Relaxed structures: TiCrCo2

One point defect at a time was put into TiCrCo2: Cr vacancy; Co vacancy. The perfect cell has 32 atoms. Its lattice was held, and the atoms relaxed.

A neutral Cr vacancy in TiCrCo2 (P4/mmm), 32-atom cell, spin-polarized, relaxed in r2SCAN (doubtful):
{"group": "I4/mmm", "cell": {"a": 8.174, "c": 11.885}, "sites": [["Co", "16n", 0, 0.2509, 0.1236], ["Co", "16n", 0, 0.2522, 0.3715], ["Cr", "2a", 0, 0, 0], ["Cr", "4c", 0, 0.5, 0], ["Cr", "4d", 0, 0.5, 0.25], ["Cr", "4e", 0, 0, 0.2485], ["Ti", "8f", 0.25, 0.25, 0.25], ["Ti", "8h", 0.2428, 0.2428, 0.5]]}

A neutral Cr vacancy in TiCrCo2 (P4/mmm), 32-atom cell, spin-polarized, relaxed in PBEsol:
{"group": "I4/mmm", "cell": {"a": 8.037, "c": 11.824}, "sites": [["Co", "16n", 0, 0.2497, 0.1218], ["Co", "16n", 0, 0.2498, 0.3709], ["Cr", "2a", 0, 0, 0], ["Cr", "4c", 0, 0.5, 0], ["Cr", "4d", 0, 0.5, 0.25], ["Cr", "4e", 0, 0, 0.2475], ["Ti", "8f", 0.25, 0.25, 0.25], ["Ti", "8h", 0.2406, 0.2406, 0.5]]}

A neutral Co vacancy in TiCrCo2 (P4/mmm), 32-atom cell, spin-polarized, relaxed in r2SCAN (doubtful):
{"group": "Immm", "cell": {"a": 8.174, "b": 8.174, "c": 11.885}, "sites": [["Co", "2b", 0, 0.5, 0.5], ["Co", "2c", 0, 0, 0.5], ["Co", "2d", 0, 0.5, 0], ["Co", "4i", 0, 0, 0.2549], ["Co", "4j", 0, 0.5, 0.252], ["Co", "8k", 0.25, 0.25, 0.25], ["Co", "8n", 0.2448, 0.2478, 0.5], ["Cr", "8l", 0, 0.2454, 0.1217], ["Cr", "8l", 0, 0.2528, 0.3744], ["Ti", "8m", 0.2389, 0, 0.1214], ["Ti", "8m", 0.2488, 0.5, 0.1258]]}

A neutral Co vacancy in TiCrCo2 (P4/mmm), 32-atom cell, spin-polarized, relaxed in PBEsol:
{"group": "Immm", "cell": {"a": 8.037, "b": 8.037, "c": 11.824}, "sites": [["Co", "2b", 0, 0.5, 0.5], ["Co", "2c", 0, 0, 0.5], ["Co", "2d", 0, 0.5, 0], ["Co", "4i", 0, 0, 0.2559], ["Co", "4j", 0, 0.5, 0.253], ["Co", "8k", 0.25, 0.25, 0.25], ["Co", "8n", 0.2446, 0.2462, 0.5], ["Cr", "8l", 0, 0.2442, 0.1207], ["Cr", "8l", 0, 0.2533, 0.3743], ["Ti", "8m", 0.2366, 0, 0.1211], ["Ti", "8m", 0.2479, 0.5, 0.1262]]}
